Relaxed structures: VPd3

In VPd3, one V atom in 8 was replaced by Mn or Fe. All runs used one cell of 32 atoms, in which the atoms and the lattice relaxed.

Mn substituting for V in VPd3 (Pm-3m), 1 in 8, spin-polarized, relaxed in r2SCAN (VASP):
{"group": "Pm-3m", "cell": {"a": 7.768}, "sites": [["Mn", "1a", 0, 0, 0], ["Pd", "12i", 0, 0.2525, 0.2525], ["Pd", "12j", 0.2498, 0.2498, 0.5], ["V", "1b", 0.5, 0.5, 0.5], ["V", "3c", 0, 0.5, 0.5], ["V", "3d", 0, 0, 0.5]]}

Mn substituting for V in VPd3 (Pm-3m), 1 in 8, spin-polarized, relaxed in PBEsol (Quantum ESPRESSO):
{"group": "Pm-3m", "cell": {"a": 7.683}, "sites": [["Mn", "1a", 0, 0, 0], ["Pd", "12i", 0, 0.2527, 0.2527], ["Pd", "12j", 0.2504, 0.2504, 0.5], ["V", "1b", 0.5, 0.5, 0.5], ["V", "3c", 0, 0.5, 0.5], ["V", "3d", 0, 0, 0.5]]}

Fe substituting for V in VPd3 (Pm-3m), 1 in 8, spin-polarized, relaxed in r2SCAN (VASP):
{"group": "Pm-3m", "cell": {"a": 7.758}, "sites": [["Fe", "1a", 0, 0, 0], ["Pd", "12i", 0, 0.2505, 0.2505], ["Pd", "12j", 0.2493, 0.2493, 0.5], ["V", "1b", 0.5, 0.5, 0.5], ["V", "3c", 0, 0.5, 0.5], ["V", "3d", 0, 0, 0.5]]}

Fe substituting for V in VPd3 (Pm-3m), 1 in 8, spin-polarized, relaxed in PBEsol (Quantum ESPRESSO):
{"group": "Pm-3m", "cell": {"a": 7.679}, "sites": [["Fe", "1a", 0, 0, 0], ["Pd", "12i", 0, 0.251, 0.251], ["Pd", "12j", 0.2499, 0.2499, 0.5], ["V", "1b", 0.5, 0.5, 0.5], ["V", "3c", 0, 0.5, 0.5], ["V", "3d", 0, 0, 0.5]]}
